Crystal record: CoCu2 (C2/m)

CoCu2 was built from PtCu2 (C2/m; itself made from Cu by substitution) by replacing Pt by Co.

PBE: plane-wave DFT (VASP), gave the structure
MACE-MPA-0: machine-learned potential, relaxed for itself

Computing times, on virtual CPUs of a shared server
Method | k-points | One run
PBE (VASP) | 11×11×8 | 3.3 min on 8 CPUs
MACE-MPA-0 | n/a | under 1 s on 1 CPU
One run is the wall time to compute the 6-atom cell from scratch, at fixed geometry with those k-points, plus any analysis of its bands, orbitals and charges, which differs between methods.

The density of states is a broadened average over interpolated bands, and can be 20% or more from the value at the Fermi level itself. Bulk CoCu2 was computed with parallel spins. At its relaxed geometry under PBE, one antiparallel start ends about 250 meV per magnetic atom higher, and no other order was tried.

Property | PBE | MACE-MPA-0
Formation energy (eV/atom) | 0.152 | 0.143
Spin moment per atom (μB) | 0.54 | n/a
Volume per atom (Å³) | 11.69 | 11.70
Bulk modulus (GPa) | n/a | 140
Density of states at E_F (states/eV per atom) | 0.99 | n/a

It has no band gap in PBE, and the states at the Fermi level are mainly Co d.

At 0 K, MACE-MPA-0 finds no imaginary vibration in a supercell of 48 atoms. In PBE it is unstable against its elements.

The crystal is monoclinic (C2/m). Its primitive cell in extended XYZ format, in Å:
6
Lattice="4.0986 -1.7853 -0.0611 4.0986 1.7853 -0.0611 -1.7126 0 4.8191" pbc="T T T"
Cu 0 0 0
Cu -0.856 0 2.41
Cu 4.001 0 3.961
Cu 2.483 0 0.736
Co 4.943 0 1.625
Co 1.541 0 3.072